Relaxed structures from a DFT study of H on Se's site in As2Se3 (C2/m)

They can include metastable forms and reference structures, such as a clean host or a free molecule. Learned potentials proposed many of the starting structures, and made any amorphous part.

A periodic cell (As20HSe29, charge +1), relaxed in r2SCAN+rVV10:
50
Lattice="-0.8078 0 9.4708 6.8407 -9.333 0.0162 6.8407 9.333 0.0162" pbc="T T T"
Se 4.959 -5.676 0.304
Se 11.776 0.005 0.309
Se 4.957 5.679 0.31
Se 5.01 -1.902 0.369
Se 5.003 1.908 0.373
As 9.463 -3.671 1.263
As 9.452 0.001 1.345
As 9.463 3.673 1.26
As 2.775 -2.016 1.364
As 2.771 2.019 1.364
Se 6.995 -3.768 2.727
Se 7.02 0.001 2.734
Se 6.996 3.771 2.722
Se 7.006 -7.505 2.831
Se 7.013 7.511 2.819
Se 3.373 -3.668 3.093
Se 3.368 3.674 3.094
Se 10.216 -1.895 3.151
Se 10.216 1.896 3.154
Se 3.504 0.003 3.363
As 7.931 -5.609 4.086
As 8.004 -1.88 4.08
As 8.004 1.879 4.078
As 7.93 5.614 4.077
As 1.236 0.003 4.178
As 4.851 -1.815 5.385
As 11.707 -0.001 5.444
As 4.847 1.817 5.387
As 4.898 -5.592 5.482
As 4.906 5.592 5.49
Se 9.432 0 6.197
Se 9.46 -3.774 6.264
Se 9.455 3.78 6.263
Se 2.645 -1.832 6.358
Se 2.641 1.837 6.358
Se 5.984 0 6.592
Se 5.795 -7.499 6.844
Se 5.817 -3.748 6.829
Se 5.817 3.745 6.837
Se 5.803 7.501 6.847
As 3.35 -3.748 8.126
As 3.346 3.742 8.128
As 10.12 -1.85 8.189
As 3.377 -0.008 8.222
As 10.117 1.845 8.185
H 1.958 -0.009 8.844
Se 7.777 -1.857 9.148
Se 7.856 -5.653 9.178
Se 7.772 1.86 9.152
Se 7.859 5.653 9.177

A periodic cell (As20HSe29, charge -1), relaxed in r2SCAN+rVV10:
50
Lattice="-0.8078 0 9.4708 6.8407 -9.333 0.0162 6.8407 9.333 0.0162" pbc="T T T"
Se 5.242 -1.888 0.139
Se 5.134 -5.619 0.259
H 1.721 0.979 0.281
Se 4.742 1.776 0.342
Se 5.049 5.507 0.348
Se 11.926 -0.019 0.422
As 2.923 -1.837 0.86
As 9.638 3.606 1.17
As 9.546 0.001 1.25
As 2.375 1.984 1.27
As 9.433 -3.658 1.464
Se 7.009 0.079 2.614
Se 7.081 -3.648 2.688
Se 7.092 3.787 2.692
Se 7.197 7.355 2.719
Se 7.059 -7.494 3.025
Se 10.186 -1.788 3.226
Se 3.524 0.021 3.244
Se 10.247 1.857 3.191
Se 3.602 -3.736 3.294
Se 3.522 3.838 3.371
As 7.906 -1.82 4.016
As 7.975 1.881 3.981
As 1.314 -0.126 4.128
As 8.102 5.585 4.115
As 8.261 -5.837 4.486
As 4.662 -5.334 4.97
As 4.74 -1.706 5.246
As 4.713 1.829 5.237
As 4.769 5.494 5.372
As 11.989 -0.075 5.59
Se 2.54 -1.926 6.234
Se 2.452 1.847 6.166
Se 9.678 -0.033 6.305
Se 9.483 3.666 6.285
Se 9.412 -3.663 6.388
Se 5.772 -3.685 6.482
Se 5.68 0.09 6.655
Se 5.685 3.668 6.737
Se 5.906 7.33 6.907
Se 5.977 -7.632 6.972
As 3.438 -3.917 7.889
As 10.507 1.723 8.133
As 10.318 -1.964 8.201
As 3.311 3.745 8.257
As 3.059 -0.303 8.47
Se 7.992 5.589 9.016
Se 7.925 1.875 9.12
Se 7.736 -5.506 9.22
Se 7.922 -1.873 9.163

A periodic cell (As20HSe29, atomic moments summing to 0.6 μB), relaxed in r2SCAN+rVV10:
50
Lattice="-0.8078 0 9.4708 6.8407 -9.333 0.0162 6.8407 9.333 0.0162" pbc="T T T"
Se 5.075 -1.922 0.237
Se 5.027 1.804 0.234
Se 5.052 -5.592 0.294
H 2.122 0.795 0.295
Se 5.059 5.549 0.306
Se 11.905 0.007 0.424
As 2.684 -1.901 1.096
As 2.675 1.898 1.231
As 9.573 -3.684 1.29
As 9.583 -0.011 1.321
As 9.571 3.651 1.292
Se 7.117 -3.773 2.741
Se 7.016 -0.017 2.672
Se 7.083 3.722 2.702
Se 7.152 7.402 2.732
Se 7.15 -7.416 2.78
Se 3.538 -3.768 3.235
Se 10.251 -1.839 3.198
Se 3.488 -0.01 3.177
Se 10.241 1.821 3.219
Se 3.604 3.837 3.426
As 7.998 -1.862 4.039
As 7.982 1.831 4.039
As 1.29 -0.031 4.069
As 8.116 5.582 4.11
As 8.135 -5.619 4.198
As 4.579 1.962 5.191
As 4.749 -5.587 5.272
As 4.648 -1.937 5.253
As 4.771 5.58 5.328
As 11.842 -0.019 5.521
Se 2.488 -1.955 6.212
Se 2.455 1.906 6.245
Se 9.558 -0.021 6.342
Se 9.418 3.643 6.333
Se 9.423 -3.665 6.385
Se 5.717 -3.757 6.635
Se 5.716 3.719 6.627
Se 5.861 -7.467 6.812
Se 5.503 -0.039 6.818
Se 5.884 7.475 6.879
As 3.35 -3.829 8.084
As 3.32 3.756 8.095
As 10.325 -1.867 8.189
As 3.512 -0.068 8.198
As 10.283 1.825 8.164
Se 7.856 -5.597 9.152
Se 7.935 -1.913 9.191
Se 7.917 1.866 9.154
Se 7.876 5.56 9.172

A periodic cell (As20HSe29, charge +1), relaxed in r2SCAN+rVV10:
50
Lattice="-0.8078 0 9.4708 6.8407 -9.333 0.0162 6.8407 9.333 0.0162" pbc="T T T"
Se 5.055 -5.57 0.307
Se 5.044 -1.862 0.257
Se 11.888 -0.002 0.291
Se 5.045 1.866 0.253
Se 5.054 5.57 0.304
As 2.656 -1.838 1.177
As 2.659 1.838 1.183
As 9.537 -0.001 1.3
As 9.592 -3.742 1.412
As 9.593 3.742 1.413
Se 7.067 -7.478 2.733
Se 7.119 -3.756 2.742
Se 7.134 -0.001 2.711
Se 7.116 3.753 2.74
Se 7.062 7.477 2.733
Se 3.472 -3.68 3.188
Se 10.314 -1.887 3.215
Se 10.311 1.886 3.216
Se 3.476 3.679 3.185
H 2.476 -0.004 3.394
As 8.101 -5.634 4.111
As 8.069 -1.88 4.089
As 1.085 -0.001 4.103
As 8.066 1.877 4.088
As 8.095 5.633 4.107
As 4.815 -5.611 5.382
As 4.815 5.611 5.38
As 4.923 -1.871 5.458
As 11.654 0 5.464
As 4.922 1.869 5.457
Se 2.66 -1.838 6.214
Se 2.659 1.833 6.21
Se 9.441 -3.757 6.298
Se 9.419 0.001 6.326
Se 9.441 3.759 6.303
Se 5.794 -7.438 6.763
Se 5.832 -3.756 6.806
Se 5.851 -0.002 6.836
Se 5.829 3.755 6.807
Se 5.791 7.437 6.764
As 3.375 -0.004 8.092
As 3.406 -3.738 8.163
As 10.19 -1.867 8.199
As 10.191 1.866 8.2
As 3.409 3.733 8.163
Se 0.993 0 9.015
Se 7.856 -5.696 9.238
Se 7.878 -1.89 9.239
Se 7.879 1.887 9.239
Se 7.856 5.69 9.234

A periodic cell (As20HSe29, charge -1), relaxed in r2SCAN+rVV10:
50
Lattice="-0.8078 0 9.4708 6.8407 -9.333 0.0162 6.8407 9.333 0.0162" pbc="T T T"
Se 5.106 1.9 0.249
Se 4.964 -5.618 0.325
Se 5.101 -1.912 0.251
Se 11.793 -0.012 0.328
Se 4.963 5.6 0.323
As 2.763 -1.888 1.193
As 2.767 1.868 1.195
As 9.471 -3.827 1.326
As 9.473 3.81 1.327
As 9.488 -0.01 1.392
Se 7.08 -7.521 2.738
Se 7.073 7.497 2.737
Se 7.05 -3.783 2.784
Se 7.097 -0.012 2.793
Se 7.048 3.763 2.779
Se 3.441 -3.724 3.178
Se 10.268 -1.891 3.171
Se 10.266 1.873 3.173
Se 3.442 3.704 3.173
H 2.421 -0.013 3.539
As 8.045 -5.657 4.077
As 8.088 -1.915 4.137
As 8.083 1.891 4.132
As 8.04 5.635 4.073
As 1.022 -0.012 4.199
As 4.772 -1.288 5.014
As 4.771 1.27 5.015
As 4.966 -5.644 5.512
As 11.666 -0.01 5.474
As 4.96 5.625 5.509
Se 9.509 -3.764 6.234
Se 2.717 -1.805 6.168
Se 2.714 1.782 6.164
Se 9.514 3.747 6.239
Se 9.376 -0.006 6.282
Se 5.97 -0.01 6.671
Se 5.791 -7.558 6.849
Se 5.788 7.536 6.848
Se 5.867 -3.948 6.972
Se 5.862 3.928 6.968
As 3.355 -0.014 7.983
As 3.64 -3.757 8.095
As 3.641 3.733 8.096
As 10.09 -1.888 8.207
As 10.091 1.868 8.207
Se 1.1 -0.013 8.972
Se 7.784 -1.908 9.201
Se 7.785 1.891 9.2
Se 7.833 -5.762 9.281
Se 7.836 5.74 9.274

A periodic cell (As20HSe29, charge +1), relaxed in r2SCAN+rVV10:
50
Lattice="-0.8078 0 9.4708 6.8407 -9.333 0.0162 6.8407 9.333 0.0162" pbc="T T T"
Se 11.835 0.061 0.34
Se 5.049 5.665 0.253
Se 4.95 -5.602 0.357
Se 4.986 -1.935 0.37
Se 5.063 1.909 0.352
As 9.527 -3.666 1.179
As 2.664 -1.945 1.349
As 2.787 1.828 1.296
As 9.458 3.738 1.306
As 9.487 0.053 1.363
Se 7.073 -0.017 2.72
Se 7.116 -7.447 2.807
Se 7.156 -3.817 2.756
Se 7.013 3.745 2.779
Se 7.065 7.49 2.768
Se 3.389 -3.741 3.107
Se 10.296 -1.817 3.219
Se 3.478 -0.033 3.155
Se 10.229 1.906 3.188
Se 3.578 3.78 3.34
As 8.064 -1.882 4.077
As 1.272 0.002 4.109
As 8.014 1.867 4.108
As 8.011 5.593 4.109
As 8.055 -5.627 4.196
As 4.576 2.246 5.063
As 11.67 0.058 5.438
As 4.792 5.78 5.386
As 4.871 -5.608 5.47
As 5.028 -1.986 5.57
Se 9.425 3.755 6.248
Se 9.418 -3.676 6.334
Se 2.739 -1.845 6.289
Se 9.435 0.037 6.306
Se 2.549 1.915 6.263
Se 5.767 3.843 6.578
H 5.545 -1.001 6.65
Se 5.784 -7.454 6.832
Se 5.783 7.566 6.837
Se 5.846 -3.868 6.922
As 3.376 3.773 8.124
As 3.292 -3.774 8.18
As 10.217 -1.791 8.182
As 3.482 -0.075 8.23
As 10.125 1.861 8.21
Se 1.218 0.076 9.046
Se 7.807 5.602 9.149
Se 7.911 -5.578 9.158
Se 7.827 -1.871 9.191
Se 7.781 1.832 9.155

A periodic cell (As20HSe29, charge -1), relaxed in r2SCAN+rVV10:
50
Lattice="-0.8078 0 9.4708 6.8407 -9.333 0.0162 6.8407 9.333 0.0162" pbc="T T T"
Se 4.93 -5.578 0.319
Se 5.088 -2.01 0.305
Se 5.126 1.91 0.314
Se 5.052 5.64 0.26
Se 11.818 0.026 0.39
As 9.562 -3.765 1.144
As 2.621 -1.723 1.138
As 2.804 1.754 1.156
As 9.476 0.009 1.342
As 9.369 3.811 1.485
Se 7.019 -0.134 2.668
Se 7.01 3.643 2.685
Se 7.121 -7.358 2.787
Se 7.123 -3.869 2.8
Se 7.121 7.564 2.826
Se 3.526 0.018 3.085
Se 3.49 -3.739 3.198
Se 10.26 -1.837 3.19
Se 10.16 1.84 3.203
Se 3.613 3.803 3.315
As 1.309 0.083 4.046
As 7.866 1.831 4.004
As 8.035 -1.916 4.077
As 8.121 -5.631 4.213
As 8.233 5.84 4.296
As 4.653 2.258 4.987
As 4.766 -5.615 5.389
As 11.631 0.07 5.439
As 4.802 5.76 5.357
As 4.729 -1.815 5.755
Se 2.373 -1.975 6.118
Se 2.713 1.828 6.247
Se 9.451 -3.684 6.315
Se 9.409 0.017 6.324
Se 9.356 3.676 6.3
Se 5.83 3.84 6.539
Se 5.776 -7.436 6.773
Se 5.675 -3.811 6.83
Se 5.771 7.569 6.827
As 4.405 -0.364 7.958
As 3.472 3.627 8.113
As 3.218 -3.885 8.201
As 10.215 -1.825 8.158
H 5.919 -0.174 8.165
As 10.096 1.854 8.252
Se 7.957 -5.639 9.02
Se 1.062 0.042 9.129
Se 7.843 -1.961 9.175
Se 7.785 1.841 9.176
Se 7.743 5.608 9.22

A periodic cell (As20HSe29, atomic moments summing to 0.6 μB), relaxed in r2SCAN+rVV10:
50
Lattice="-0.8078 0 9.4708 6.8407 -9.333 0.0162 6.8407 9.333 0.0162" pbc="T T T"
Se 4.983 -5.553 0.301
Se 5.109 1.806 0.321
Se 5.071 5.587 0.262
Se 11.886 0.023 0.397
Se 5.046 -1.959 0.467
As 9.596 -3.767 1.141
As 2.697 1.748 1.107
As 2.611 -1.755 1.213
As 9.533 0.009 1.366
As 9.398 3.782 1.423
Se 7.06 -0.107 2.646
Se 7.077 3.659 2.699
Se 7.065 -7.356 2.756
Se 7.119 -3.853 2.764
Se 7.057 7.51 2.869
Se 3.409 0.026 3.09
Se 10.282 -1.869 3.218
Se 10.211 1.842 3.236
Se 3.515 -3.724 3.256
Se 3.62 3.765 3.283
As 8.031 -1.915 4.042
As 7.917 1.83 4.011
As 1.195 0.082 4.054
As 8.118 -5.638 4.165
As 8.21 5.842 4.339
As 4.636 2.208 4.982
As 4.67 -2.001 5.297
As 4.839 5.752 5.331
As 4.767 -5.654 5.397
As 11.659 0.053 5.45
Se 2.434 -1.909 6.12
Se 2.664 1.847 6.238
Se 9.471 -3.708 6.333
Se 9.448 -0.002 6.363
Se 9.377 3.699 6.364
Se 5.801 3.801 6.505
Se 5.688 -3.73 6.666
Se 5.789 -7.446 6.802
Se 5.813 7.536 6.813
As 3.359 3.727 7.945
As 3.237 -3.854 8.168
As 10.281 -1.799 8.203
As 4.265 -0.136 8.313
H 5.816 -0.114 8.322
As 10.186 1.868 8.268
Se 7.917 -5.609 8.982
Se 1.052 -0.009 9.125
Se 7.896 -1.93 9.186
Se 7.842 1.849 9.229
Se 7.776 5.562 9.184

A periodic cell (As40HSe59, charge +1), relaxed in r2SCAN+rVV10:
100
Lattice="-13.6814 0 -0.0324 -6.0329 9.333 -9.487 -6.0329 -9.333 -9.487" pbc="T T T"
Se -13.889 -0.002 -18.702
As -16.226 0.001 -17.725
Se -11.851 -1.861 -16.267
Se -18.714 0 -16.298
Se -11.852 1.858 -16.268
Se -15.457 -1.858 -15.828
Se -15.461 1.862 -15.826
H -23.281 0.004 -15.573
As -10.814 -3.694 -14.875
As -17.704 -1.862 -14.933
As -17.709 1.862 -14.932
As -10.816 3.694 -14.875
As -10.993 -0.001 -14.848
As -14.124 -3.707 -13.636
As -20.894 -1.836 -13.589
As -14.13 0.002 -13.607
As -20.896 1.834 -13.591
As -14.129 3.708 -13.636
Se -9.51 -5.588 -12.702
Se -16.353 -3.733 -12.683
Se -9.469 -1.835 -12.706
Se -16.36 0.001 -12.661
Se -9.47 1.832 -12.708
Se -16.357 3.731 -12.68
Se -9.512 5.586 -12.706
Se -13.123 -5.587 -12.258
Se -19.928 -3.73 -12.306
Se -13.114 -1.865 -12.253
Se -13.114 1.868 -12.252
Se -19.928 3.727 -12.307
Se -13.127 5.587 -12.261
Se -19.905 -0.002 -12.169
As -15.487 -5.591 -10.866
As -15.486 5.585 -10.866
As -8.718 -7.464 -10.844
As -8.725 -3.735 -10.812
As -15.569 -1.87 -10.823
As -8.717 -0.002 -10.801
As -15.569 1.864 -10.821
As -8.723 3.73 -10.811
As -8.718 7.459 -10.845
Se -11.055 -7.466 -9.859
Se -11.056 7.468 -9.859
Se -17.87 -5.706 -9.779
Se -11.053 -3.733 -9.843
Se -17.898 -1.909 -9.819
Se -11.06 -0.001 -9.827
Se -17.896 1.914 -9.819
Se -11.054 3.731 -9.842
Se -17.873 5.703 -9.784
Se -14.664 -7.481 -9.278
Se -14.667 7.484 -9.276
Se -7.843 -5.599 -9.211
Se -14.657 -3.749 -9.205
Se -7.844 -1.878 -9.182
Se -14.699 0 -9.197
Se -7.845 1.877 -9.183
Se -14.656 3.751 -9.201
Se -7.843 5.595 -9.213
As -17.03 7.495 -8.35
As -17.024 -7.49 -8.34
As -10.189 -5.606 -8.217
As -16.969 -3.738 -8.156
As -10.183 -1.866 -8.209
As -17.045 0.006 -8.241
As -10.186 1.87 -8.209
As -16.966 3.748 -8.152
As -10.192 5.608 -8.219
Se -12.652 -5.602 -6.818
Se -5.778 -3.758 -6.75
Se -12.643 -1.863 -6.789
Se -5.806 0.003 -6.75
Se -12.642 1.865 -6.788
Se -12.649 5.604 -6.819
Se -5.778 3.761 -6.749
Se -9.408 -3.746 -6.351
Se -16.238 -1.869 -6.372
Se -16.239 1.872 -6.371
Se -9.407 3.749 -6.353
Se -16.227 -5.663 -6.346
Se -9.394 0.001 -6.343
Se -16.224 5.665 -6.347
As -11.649 -3.74 -5.432
As -4.797 -1.875 -5.387
As -11.638 0 -5.411
As -4.799 1.877 -5.385
As -11.647 3.74 -5.432
As -14.94 -3.746 -4.207
As -8.069 -1.876 -4.205
As -14.886 -0.002 -4.171
As -8.068 1.878 -4.203
As -14.937 3.744 -4.204
Se -10.292 -1.878 -3.261
Se -10.291 1.878 -3.262
Se -3.451 -0.001 -3.235
Se -13.908 -1.889 -2.825
Se -7.061 0.001 -2.841
Se -13.905 1.883 -2.826
As -9.49 0 -1.452
Se -11.86 0.001 -0.499

A periodic cell (As40HSe59, charge -1), relaxed in r2SCAN+rVV10:
100
Lattice="-13.6814 0 -0.0324 -6.0329 9.333 -9.487 -6.0329 -9.333 -9.487" pbc="T T T"
Se -13.879 0.001 -18.641
As -16.168 0.003 -17.652
Se -11.833 -1.876 -16.246
Se -18.689 0.001 -16.24
Se -11.835 1.88 -16.245
Se -15.449 -1.856 -15.799
Se -15.449 1.858 -15.804
H -23.355 0.007 -15.48
As -10.801 -3.702 -14.853
As -17.681 -1.881 -14.881
As -17.684 1.888 -14.885
As -10.802 3.707 -14.853
As -11.056 0.001 -14.775
As -21.042 -1.278 -13.941
As -21.044 1.266 -13.949
As -14.109 -3.713 -13.6
As -14.128 0.002 -13.612
As -14.115 3.714 -13.599
Se -9.427 -1.78 -12.755
Se -9.423 1.778 -12.756
Se -9.414 -5.606 -12.696
Se -16.344 -3.748 -12.65
Se -16.35 3.747 -12.651
Se -9.408 5.605 -12.699
Se -16.348 0.001 -12.639
Se -19.82 0 -12.283
Se -13.124 -5.576 -12.231
Se -13.107 -1.86 -12.244
Se -13.107 1.867 -12.241
Se -13.125 5.575 -12.23
Se -19.86 -3.941 -12.096
Se -19.859 3.929 -12.104
As -8.429 -3.743 -10.89
As -8.708 0.004 -10.898
As -8.42 3.742 -10.891
As -8.72 -7.461 -10.828
As -15.447 -5.611 -10.832
As -15.573 -1.873 -10.803
As -15.573 1.869 -10.801
As -15.447 5.608 -10.831
As -8.714 7.457 -10.826
Se -11.041 -7.455 -9.865
Se -10.99 0.007 -9.897
Se -11.038 7.451 -9.865
Se -11.041 -3.697 -9.804
Se -17.892 -1.908 -9.819
Se -17.891 1.911 -9.821
Se -11.042 3.702 -9.8
Se -17.852 -5.759 -9.725
Se -17.855 5.758 -9.727
Se -14.616 -7.477 -9.228
Se -7.834 -5.595 -9.188
Se -14.656 -3.736 -9.159
Se -7.758 -1.893 -9.22
Se -14.693 0.003 -9.173
Se -7.754 1.893 -9.219
Se -14.655 3.74 -9.157
Se -7.83 5.595 -9.189
Se -14.617 7.481 -9.229
As -10.198 -5.548 -8.272
As -10.118 -1.933 -8.294
As -10.115 1.939 -8.289
As -10.202 5.553 -8.277
As -16.98 7.49 -8.258
As -16.973 -7.479 -8.246
As -17.03 0.008 -8.203
As -16.967 -3.75 -8.146
As -16.965 3.763 -8.141
Se -12.656 -5.596 -6.781
Se -12.593 -1.823 -6.781
Se -12.588 1.834 -6.785
Se -12.651 5.601 -6.78
Se -5.78 -3.755 -6.708
Se -5.793 0.002 -6.708
Se -5.779 3.76 -6.706
Se -9.401 -3.753 -6.351
Se -16.231 -1.868 -6.377
Se -16.231 1.871 -6.377
Se -16.218 -5.628 -6.328
Se -9.395 3.755 -6.346
Se -16.217 5.627 -6.329
Se -9.298 0 -6.203
As -11.647 -3.718 -5.443
As -4.762 -1.878 -5.359
As -11.572 0.004 -5.376
As -4.762 1.881 -5.354
As -11.643 3.724 -5.442
As -8.113 -1.843 -4.239
As -8.117 1.839 -4.243
As -14.752 -3.724 -4.074
As -14.84 -0.001 -4.133
As -14.758 3.726 -4.07
Se -10.293 -1.878 -3.203
Se -3.44 0 -3.203
Se -10.293 1.88 -3.201
Se -7.064 -0.002 -2.884
Se -13.859 -1.787 -2.755
Se -13.862 1.786 -2.755
As -9.479 0.001 -1.395
Se -11.815 0 -0.43

A periodic cell (As20HSe29, charge -1), relaxed in r2SCAN+rVV10:
50
Lattice="-0.8078 0 9.4708 6.8407 -9.333 0.0162 6.8407 9.333 0.0162" pbc="T T T"
Se 5.091 -1.888 0.265
Se 5.035 -5.633 0.364
Se 11.835 -0.042 0.375
Se 4.938 5.597 0.41
Se 4.899 1.794 0.474
As 2.703 -1.943 1.189
As 9.439 -3.798 1.342
As 9.562 3.787 1.326
As 9.502 0.019 1.444
As 2.485 1.635 1.446
Se 6.946 -7.508 2.826
Se 7.022 -3.741 2.829
Se 7.097 0.025 2.818
Se 7.094 3.814 2.833
Se 7.156 7.568 2.771
Se 3.5 -3.661 3.212
Se 3.332 3.6 3.23
Se 10.252 -1.895 3.26
Se 10.275 1.881 3.267
As 1.651 0.117 3.592
As 8.133 5.677 4.146
As 7.975 -5.593 4.162
As 8.062 -1.872 4.184
As 8.074 1.93 4.167
H 4.153 -0.204 4.385
As 4.749 -1.417 5.176
As 4.961 -5.634 5.526
As 11.626 -0.04 5.462
As 4.837 1.985 5.52
As 4.814 5.601 5.474
Se 9.408 -3.787 6.329
Se 2.647 -1.809 6.285
Se 9.506 3.719 6.293
Se 9.393 -0.017 6.357
Se 2.574 1.88 6.371
Se 5.797 -7.591 6.844
Se 5.825 0.123 6.774
Se 5.753 7.443 6.828
Se 5.848 -3.904 6.94
Se 5.837 3.819 6.874
As 3.578 -3.674 7.997
As 3.361 0.042 8.233
As 10.121 -1.877 8.288
As 10.202 1.867 8.277
As 3.249 3.676 8.289
Se 0.976 -0.071 9.093
Se 7.802 -5.586 9.193
Se 7.856 5.624 9.228
Se 7.796 -1.854 9.273
Se 7.854 1.898 9.264

A periodic cell (As20HSe29, charge -1), relaxed in r2SCAN+rVV10:
50
Lattice="-0.8078 0 9.4708 6.8407 -9.333 0.0162 6.8407 9.333 0.0162" pbc="T T T"
Se 4.948 -1.84 0.176
Se 4.909 1.818 0.186
Se 4.933 -5.53 0.345
Se 11.754 -0.005 0.284
Se 4.931 5.523 0.366
As 2.614 -1.937 1.154
As 2.565 1.806 1.232
As 9.465 0.058 1.253
As 9.471 3.747 1.275
As 9.497 -3.668 1.354
Se 6.956 -7.466 2.749
Se 6.938 -3.685 2.678
Se 6.944 0.023 2.653
Se 6.945 3.717 2.725
Se 6.967 7.443 2.814
Se 3.361 -3.732 3.129
Se 10.152 -1.841 3.142
Se 10.174 1.855 3.123
Se 3.308 3.72 3.178
As 7.907 -5.598 4.035
As 7.887 -1.857 4.015
As 7.936 1.868 4.017
H 4.048 -0.23 4.128
As 7.993 5.577 4.079
As 1.153 -0.066 4.178
As 4.58 -1.431 4.966
As 12.492 -0.039 5.18
As 4.686 1.98 5.35
As 4.764 5.662 5.37
As 4.993 -5.634 5.483
Se 2.44 -1.786 6.04
Se 9.367 -3.679 6.234
Se 2.432 1.908 6.189
Se 9.515 3.665 6.171
Se 9.399 -0.011 6.327
Se 5.654 0.085 6.566
Se 5.892 7.416 6.727
Se 5.927 -7.544 6.768
Se 5.675 3.814 6.789
Se 5.8 -3.95 7.009
As 10.007 -1.726 8.004
As 3.168 0.019 7.977
As 10.053 1.713 7.954
As 3.543 -3.843 8.141
As 3.299 3.795 8.252
Se 0.888 -0.023 9.018
Se 7.779 -1.887 9.112
Se 7.803 1.904 9.071
Se 7.733 5.677 9.225
Se 7.735 -5.757 9.3

A periodic cell (As40HSe59, charge -1), relaxed in r2SCAN+rVV10:
100
Lattice="-13.6814 0 -0.0324 -6.0329 9.333 -9.487 -6.0329 -9.333 -9.487" pbc="T T T"
Se -13.907 0.002 -18.621
As -16.221 0.033 -17.671
Se -18.742 -0.002 -16.285
Se -11.87 1.881 -16.261
Se -11.83 -1.875 -16.208
Se -15.492 -1.825 -15.841
Se -15.5 1.831 -15.837
As -17.728 -1.862 -14.91
As -17.733 1.875 -14.933
As -10.861 3.743 -14.891
As -10.75 -3.704 -14.839
H -21.659 -0.272 -14.779
As -10.977 0.016 -14.801
As -21.053 -1.448 -13.955
As -13.297 -0.006 -13.795
As -14.06 -3.69 -13.602
As -20.939 1.973 -13.608
As -14.1 3.656 -13.631
Se -9.46 -1.806 -12.76
Se -9.378 -5.628 -12.714
Se -16.306 -3.687 -12.684
Se -16.326 3.686 -12.681
Se -16.317 -0.008 -12.578
Se -9.501 1.903 -12.644
Se -9.5 5.619 -12.642
Se -19.954 0.1 -12.354
Se -19.924 3.807 -12.271
Se -13.133 5.542 -12.26
Se -13.118 -5.568 -12.234
Se -12.933 -1.886 -12.242
Se -12.98 1.874 -12.23
Se -19.845 -3.96 -12.03
As -15.614 -1.746 -10.976
As -15.611 1.722 -10.958
As -8.448 -3.755 -10.875
As -8.699 0.017 -10.881
As -8.72 -7.472 -10.83
As -15.399 -5.571 -10.768
As -8.715 3.749 -10.755
As -15.418 5.52 -10.797
As -8.727 7.465 -10.784
Se -11.051 -7.449 -9.905
Se -17.854 -1.934 -9.867
Se -11.048 7.442 -9.85
Se -11.052 -3.707 -9.813
Se -11.02 -0.01 -9.828
Se -17.872 1.923 -9.835
Se -11.029 3.704 -9.78
Se -17.846 -5.773 -9.714
Se -17.847 5.717 -9.719
Se -14.63 -7.523 -9.279
Se -14.628 7.49 -9.289
Se -7.855 -5.592 -9.169
Se -7.773 -1.881 -9.245
Se -14.697 0.005 -9.196
Se -7.813 1.863 -9.194
Se -14.608 3.798 -9.173
Se -14.631 -3.815 -9.133
Se -7.84 5.606 -9.138
As -16.993 -7.528 -8.268
As -10.206 -5.57 -8.26
As -10.153 -1.941 -8.304
As -16.959 7.47 -8.287
As -16.927 -3.732 -8.197
As -16.991 0.013 -8.249
As -10.14 1.863 -8.185
As -16.907 3.734 -8.174
As -10.172 5.65 -8.158
Se -12.69 -5.61 -6.798
Se -5.817 -3.725 -6.775
Se -12.594 -1.846 -6.76
Se -5.807 0.018 -6.756
Se -12.585 1.847 -6.753
Se -12.65 5.604 -6.788
Se -5.74 3.745 -6.735
Se -16.243 -1.859 -6.385
Se -16.202 1.837 -6.397
Se -16.268 -5.629 -6.295
Se -9.406 -3.79 -6.35
Se -9.306 0.005 -6.267
Se -9.391 3.763 -6.323
Se -16.184 5.647 -6.33
As -11.639 -3.743 -5.434
As -4.813 -1.864 -5.43
As -4.75 1.881 -5.398
As -11.634 3.73 -5.41
As -11.54 -0.019 -5.34
As -14.933 -3.712 -4.158
As -8.12 -1.888 -4.232
As -8.13 1.847 -4.247
As -14.839 -0.038 -4.109
As -14.718 3.713 -4.036
Se -10.319 -1.904 -3.272
Se -3.421 -0.009 -3.169
Se -10.306 1.888 -3.245
Se -7.095 -0.018 -2.866
Se -13.876 -1.901 -2.771
Se -13.845 1.749 -2.735
As -9.507 -0.01 -1.462
Se -11.845 -0.017 -0.427

A periodic cell (As20HSe29, charge -1), relaxed in r2SCAN+rVV10:
50
Lattice="-0.8078 0 9.4708 6.8407 -9.333 0.0162 6.8407 9.333 0.0162" pbc="T T T"
Se 5.075 -1.781 0.22
Se 5.07 1.785 0.222
Se 5.057 -5.563 0.28
Se 11.939 -0.001 0.302
Se 5.054 5.565 0.283
As 9.494 -3.786 1.282
As 2.913 -1.322 1.324
As 9.577 -0.004 1.326
As 2.909 1.328 1.326
As 9.494 3.781 1.284
Se 7.165 -3.788 2.695
Se 7.163 -0.002 2.739
Se 7.17 3.785 2.696
Se 7.126 -7.527 2.867
Se 7.133 7.524 2.869
Se 3.544 -3.677 3.24
Se 3.539 3.672 3.231
Se 10.35 -1.875 3.277
Se 10.352 1.868 3.283
H 2.474 0.001 3.824
As 8.141 -5.676 4.102
As 8.12 -1.899 4.101
As 8.12 1.892 4.103
As 8.145 5.673 4.107
As 1.06 -0.002 4.406
As 4.732 -5.584 5.273
As 4.773 -1.927 5.288
As 4.78 1.926 5.295
As 4.74 5.586 5.279
As 11.587 0.001 5.407
Se 2.546 -1.862 6.222
Se 2.549 1.865 6.225
Se 9.42 -3.723 6.305
Se 9.416 3.721 6.308
Se 9.384 -0.001 6.357
Se 5.801 -3.691 6.618
Se 5.805 3.693 6.624
Se 5.722 -7.445 6.743
Se 5.742 0 6.746
Se 5.725 7.442 6.746
As 3.485 0.001 7.943
As 3.303 -3.781 8.236
As 10.245 -1.877 8.164
As 10.246 1.872 8.163
As 3.302 3.779 8.231
Se 1.018 0 9.051
Se 7.85 -5.512 9.175
Se 7.852 5.51 9.188
Se 7.879 -1.853 9.261
Se 7.88 1.85 9.264
